Computed properties of HfNbC2 (Fmmm)

HfNbC2 was modelled from HfNbC2 (Pmmn; itself made from HfC by substitution) by rearranging the Nb and Hf atoms into a pattern of space group Fmmm.

PBE: plane-wave DFT (VASP), gave the structure
PET-OMat-S: machine-learned potential, relaxed for itself

Computing times, on virtual CPUs of a shared server
Method | k-points | One run
PBE (VASP) | 6×6×6 | not given
r2SCAN (GPAW) | 6×6×6 | 16 min on 6 CPUs
PET-OMat-S | n/a | under 1 s on 1 CPU
One run is the wall time to compute the 16-atom cell from scratch, at fixed geometry with those k-points, plus any analysis of its bands, orbitals and charges, which differs between methods.

The density of states is a broadened average over interpolated bands, and can be 20% or more from the value at the Fermi level itself. The formation energy's elemental references include diamond-cubic C. The k-mesh alone can make changes of about 3% in the density of states, so its trend here is hardly resolved.

Orthorhombic, Fmmm (No. 69), with a = 6.442 Å, b = 9.127 Å, c = 12.897 Å
C 8g (0.244, 0, 0), 8d (1/4, 0, 1/4), 16m (0, 0.249, 0.1271)
Nb 8f (1/4, 1/4, 1/4), 8i (0, 0, 0.1274)
Hf 8i (0, 0, 0.3748), 8e (1/4, 1/4, 0)

Property | Method and value
Formation energy (eV/atom) | PBE gives −0.832, PET-OMat-S gives −0.787
Volume per atom (Å³) | PBE gives 11.85, PET-OMat-S gives 11.93
Bulk modulus (GPa) | PET-OMat-S gives 257
Density of states within 0.4 eV of E_F (states/eV per atom) | PBE gives 0.29

It has no band gap in PBE, and the states at the Fermi level are mainly Nb d and C p.

At 0 K, PET-OMat-S finds no imaginary vibration in a supercell of 64 atoms.